Relaxed structures: U2Cr3Si

In U2Cr3Si, every U atom was replaced by La or Hf. Each began in the structure of U2Cr3Si, and the atoms and the lattice relaxed within its symmetry.

U2Cr3Si (P63/mmc), unstable to distortion according to a learned potential, relaxed in r2SCAN:
{"group": "P6_3/mmc", "cell": {"a": 5.079, "c": 8.053}, "sites": [["Cr", "6h", 0.1721, 0.3441, 0.75], ["Si", "2a", 0, 0, 0], ["U", "4f", "1/3", "2/3", 0.0882]]}

U2Cr3Si (P63/mmc), unstable to distortion according to a learned potential, relaxed in PBEsol:
{"group": "P6_3/mmc", "cell": {"a": 5.047, "c": 7.967}, "sites": [["Cr", "6h", 0.1719, 0.3438, 0.75], ["Si", "2a", 0, 0, 0], ["U", "4f", "1/3", "2/3", 0.0855]]}

La2Cr3Si (P63/mmc), relaxed in PBEsol:
{"group": "P6_3/mmc", "cell": {"a": 5.29, "c": 9.041}, "sites": [["Cr", "6h", 0.1373, 0.2747, 0.75], ["La", "4f", "1/3", "2/3", 0.0584], ["Si", "2a", 0, 0, 0]]}

Hf2Cr3Si (P63/mmc), relaxed in r2SCAN:
{"group": "P6_3/mmc", "cell": {"a": 4.955, "c": 8.243}, "sites": [["Cr", "6h", 0.173, 0.3461, 0.75], ["Hf", "4f", "1/3", "2/3", 0.0638], ["Si", "2a", 0, 0, 0]]}

Hf2Cr3Si (P63/mmc), relaxed in PBEsol:
{"group": "P6_3/mmc", "cell": {"a": 4.913, "c": 8.21}, "sites": [["Cr", "6h", 0.1725, 0.3451, 0.75], ["Hf", "4f", "1/3", "2/3", 0.0644], ["Si", "2a", 0, 0, 0]]}

La2Cr3Si (P63/mmc), held on the lattice of U2Cr3Si, relaxed in r2SCAN:
{"group": "P6_3/mmc", "cell": {"a": 5.079, "c": 8.052}, "sites": [["Cr", "6h", 0.1681, 0.3363, 0.75], ["La", "4f", "1/3", "2/3", 0.0607], ["Si", "2a", 0, 0, 0]]}

La2Cr3Si (P63/mmc), held on the lattice of U2Cr3Si, relaxed in PBEsol:
{"group": "P6_3/mmc", "cell": {"a": 5.047, "c": 7.967}, "sites": [["Cr", "6h", 0.168, 0.3361, 0.75], ["La", "4f", "1/3", "2/3", 0.0613], ["Si", "2a", 0, 0, 0]]}
